Relaxed structures: CdZnO2

In CdZnO2, every Cd atom was replaced by Mg, Cu or Hg. Each began in the structure of CdZnO2, and the atoms and the lattice relaxed within its symmetry.

HgZnO2 (P3m1), relaxed in PBEsol (Quantum ESPRESSO):
{"group": "P3m1", "cell": {"a": 3.324, "c": 5.921}, "sites": [["Hg", "1c", "2/3", "1/3", 0.0287], ["O", "1a", 0, 0, 0.8275], ["O", "1c", "2/3", "1/3", 0.3992], ["Zn", "1a", 0, 0, 0.5053]]}

HgZnO2 (P3m1), held on the lattice of CdZnO2, relaxed in PBEsol (Quantum ESPRESSO):
{"group": "P3m1", "cell": {"a": 3.374, "c": 5.631}, "sites": [["Hg", "1c", "2/3", "1/3", 0.0223], ["O", "1a", 0, 0, 0.8327], ["O", "1c", "2/3", "1/3", 0.4093], ["Zn", "1a", 0, 0, 0.4963]]}
